Relaxed structures: KTaF6

The crystal structure of KTaF6 was changed from R-3 to R-3m or Fm-3m. The composition was held, and the atoms and the lattice relaxed within each structure's symmetry.

KTaF6 (R-3), relaxed in r2SCAN:
{"group": "R-3", "cell": {"a": 6.435, "c": 15.767}, "sites": [["F", "18f", 0.054, 0.5309, 0.2365], ["K", "3a", 0, 0, 0], ["Ta", "3b", 0, 0, 0.5]]}

KTaF6 (R-3), relaxed in r2SCAN+rVV10:
{"group": "R-3", "cell": {"a": 6.392, "c": 15.657}, "sites": [["F", "18f", 0.0524, 0.5219, 0.2369], ["K", "3a", 0, 0, 0], ["Ta", "3b", 0, 0, 0.5]]}

KTaF6 (Fm-3m), relaxed in PBEsol:
{"group": "Fm-3m", "cell": {"a": 9.11}, "sites": [["F", "24e", 0, 0, 0.2905], ["K", "4a", 0, 0, 0], ["Ta", "4b", 0, 0, 0.5]]}

KTaF6 (Fm-3m), relaxed in r2SCAN+rVV10:
{"group": "Fm-3m", "cell": {"a": 9.04}, "sites": [["F", "24e", 0, 0, 0.2893], ["K", "4a", 0, 0, 0], ["Ta", "4b", 0, 0, 0.5]]}
